Trigonal SnGeP2 from first principles

This crystal was derived from PbGeAs2 (R3m; itself made from InAs by substitution) by replacing As by P, then replacing Pb by Sn.

How was it computed?
VASP relaxed the cell in rev-vdW-DF2, with PBE PAW potentials (P, Ge_d, Sn_d), a 500 eV cutoff, Gaussian smearing of 0.1 eV. That geometry also served for the hybrid HSE06@PBE (GPAW) and r2SCAN+rVV10 (VASP).

Computing times, on virtual CPUs of a shared server
Method | k-points | One run
rev-vdW-DF2 (VASP) | 10×10×10 | not given
r2SCAN+rVV10 (VASP) | 10×10×10 | not given
HSE06@PBE (GPAW) | 6×6×6 | 24 min on 2 CPUs
One run is the wall time to compute the 4-atom cell from scratch, at fixed geometry with those k-points, plus any analysis of its bands, orbitals and charges, which differs between methods.

A machine-learned potential finds that this structure, once disturbed, distorts and gains at least 62 meV per atom. The formation energy's elemental references include orthorhombic P.

Where are the atoms?
The crystal is trigonal (R3m). Its primitive cell in JSON:
{"lattice_angstrom": [[-3.7796, 0.0, 0.0], [1.8898, -3.2732, 0.0], [1.8898, 1.0911, 8.7582]], "species": ["Ge", "P", "P", "Sn"], "fractional": [[0.2204, 0.6102, 0.8305], [0.9647, 0.9823, 0.947], [0.0434, 0.5217, 0.5652], [0.2715, 0.1358, 0.4073]]}

Sn has 3 P at 2.58 Å; Ge has 4 P at 2.32 to 2.41 Å.

What does the calculation predict?
Property | Method and value
Band gap (eV) | rev-vdW-DF2 gives 0.39, HSE06@PBE gives 0.93, r2SCAN+rVV10 gives 0.59
Formation energy (eV/atom) | rev-vdW-DF2 gives 0.070
Volume per atom (Å³) | rev-vdW-DF2 gives 27.09
Harmonic-mean electron mass (m_e) | rev-vdW-DF2 gives 0.322, r2SCAN+rVV10 gives 0.320
Harmonic-mean hole mass (m_e) | r2SCAN+rVV10 gives 0.35

In rev-vdW-DF2 the gap is indirect; the valence edge is mainly P p; the conduction edge is mainly Sn p, Ge s and P p.

What is known of its stability?
In rev-vdW-DF2 it is unstable against its elements.